Relaxed structures: La6PdIn2

In La6PdIn2, a fraction x of the Pd atoms was replaced by Au. Every composition used one cell of 18 atoms with 2 of these sites, and the atoms and the lattice relaxed.

La6PdIn2 (P-62m), relaxed in r2SCAN (our DFT code):
{"group": "P-62m", "cell": {"a": 9.105, "c": 3.999}, "sites": [["In", "2d", "1/3", "2/3", 0.5], ["La", "3f", 0, 0.5965, 0], ["La", "3g", 0, 0.2457, 0.5], ["Pd", "1a", 0, 0, 0]]}

La6PdIn2 (P-62m), relaxed in PBEsol (our DFT code):
{"group": "P-62m", "cell": {"a": 9.019, "c": 3.808}, "sites": [["In", "2d", "1/3", "2/3", 0.5], ["La", "3f", 0, 0.6015, 0], ["La", "3g", 0, 0.2511, 0.5], ["Pd", "1a", 0, 0, 0]]}

La6PdIn2 (P-62m), relaxed in N12 (VASP):
{"group": "P-62m", "cell": {"a": 9.067, "c": 3.924}, "sites": [["In", "2d", "1/3", "2/3", 0.5], ["La", "3f", 0, 0.4001, 0], ["La", "3g", 0, 0.7494, 0.5], ["Pd", "1a", 0, 0, 0]]}

La6PdIn2 (P-62m), relaxed in r2SCAN+SOC (our DFT code):
{"group": "P-62m", "cell": {"a": 9.113, "c": 3.989}, "sites": [["In", "2d", "1/3", "2/3", 0.5], ["La", "3f", 0, 0.4032, 0], ["La", "3g", 0, 0.7543, 0.5], ["Pd", "1a", 0, 0, 0]]}

La6PdIn2 (P-62m), relaxed in HSE06 (our DFT code):
{"group": "P-62m", "cell": {"a": 9.145, "c": 4.011}, "sites": [["In", "2d", "1/3", "2/3", 0.5], ["La", "3f", 0, 0.5949, 0], ["La", "3g", 0, 0.2442, 0.5], ["Pd", "1a", 0, 0, 0]]}

La6PdIn2 (P-62m), relaxed in HISS (our DFT code):
{"group": "P-62m", "cell": {"a": 9.173, "c": 4.052}, "sites": [["In", "2d", "1/3", "2/3", 0.5], ["La", "3f", 0, 0.4075, 0], ["La", "3g", 0, 0.757, 0.5], ["Pd", "1a", 0, 0, 0]]}

La12PdAuIn4 (P-62m), unstable to distortion according to a learned potential, relaxed in PBEsol (our DFT code):
{"group": "P-62m", "cell": {"a": 9.03, "c": 7.661}, "sites": [["Au", "1a", 0, 0, 0], ["In", "4h", "1/3", "2/3", 0.2346], ["La", "3f", 0, 0.3823, 0], ["La", "3g", 0, 0.4058, 0.5], ["La", "6i", 0, 0.7431, 0.2628], ["Pd", "1b", 0, 0, 0.5]]}

La12PdAuIn4 (P-62m), unstable to distortion according to a learned potential, relaxed in r2SCAN+SOC (our DFT code):
{"group": "P-62m", "cell": {"a": 9.09, "c": 8.047}, "sites": [["Au", "1a", 0, 0, 0], ["In", "4h", "1/3", "2/3", 0.2283], ["La", "3f", 0, 0.6237, 0], ["La", "3g", 0, 0.5838, 0.5], ["La", "6i", 0, 0.2525, 0.2657], ["Pd", "1b", 0, 0, 0.5]]}

La12PdAuIn4 (P-62m), unstable to distortion according to a learned potential, relaxed in HSE06 (our DFT code):
{"group": "P-62m", "cell": {"a": 9.13, "c": 8.071}, "sites": [["Au", "1a", 0, 0, 0], ["In", "4h", "1/3", "2/3", 0.2306], ["La", "3f", 0, 0.3798, 0], ["La", "3g", 0, 0.4154, 0.5], ["La", "6i", 0, 0.748, 0.2657], ["Pd", "1b", 0, 0, 0.5]]}

La12PdAuIn4 (P-62m), unstable to distortion according to a learned potential, relaxed in HISS (our DFT code):
{"group": "P-62m", "cell": {"a": 9.14, "c": 8.156}, "sites": [["Au", "1a", 0, 0, 0], ["In", "4h", "1/3", "2/3", 0.2305], ["La", "3f", 0, 0.6208, 0], ["La", "3g", 0, 0.5818, 0.5], ["La", "6i", 0, 0.2521, 0.2649], ["Pd", "1b", 0, 0, 0.5]]}

La6AuIn2 (P-62m), relaxed in r2SCAN (our DFT code):
{"group": "P-62m", "cell": {"a": 9.184, "c": 3.991}, "sites": [["Au", "1a", 0, 0, 0], ["In", "2d", "1/3", "2/3", 0.5], ["La", "3f", 0, 0.6007, 0], ["La", "3g", 0, 0.2571, 0.5]]}

La6AuIn2 (P-62m), relaxed in PBEsol (our DFT code):
{"group": "P-62m", "cell": {"a": 9.121, "c": 3.765}, "sites": [["Au", "1a", 0, 0, 0], ["In", "2d", "1/3", "2/3", 0.5], ["La", "3f", 0, 0.6069, 0], ["La", "3g", 0, 0.2642, 0.5]]}

La6AuIn2 (P-62m), relaxed in N12 (VASP):
{"group": "P-62m", "cell": {"a": 9.148, "c": 3.907}, "sites": [["Au", "1a", 0, 0, 0], ["In", "2d", "1/3", "2/3", 0.5], ["La", "3f", 0, 0.3943, 0], ["La", "3g", 0, 0.7371, 0.5]]}

La6AuIn2 (P-62m), relaxed in r2SCAN+SOC (our DFT code):
{"group": "P-62m", "cell": {"a": 9.169, "c": 3.997}, "sites": [["Au", "1a", 0, 0, 0], ["In", "2d", "1/3", "2/3", 0.5], ["La", "3f", 0, 0.3989, 0], ["La", "3g", 0, 0.7442, 0.5]]}

La6AuIn2 (P-62m), relaxed in HSE06 (our DFT code):
{"group": "P-62m", "cell": {"a": 9.248, "c": 3.977}, "sites": [["Au", "1a", 0, 0, 0], ["In", "2d", "1/3", "2/3", 0.5], ["La", "3f", 0, 0.4001, 0], ["La", "3g", 0, 0.7431, 0.5]]}

La6AuIn2 (P-62m), relaxed in HISS (our DFT code):
{"group": "P-62m", "cell": {"a": 9.258, "c": 4.026}, "sites": [["Au", "1a", 0, 0, 0], ["In", "2d", "1/3", "2/3", 0.5], ["La", "3f", 0, 0.4013, 0], ["La", "3g", 0, 0.7439, 0.5]]}
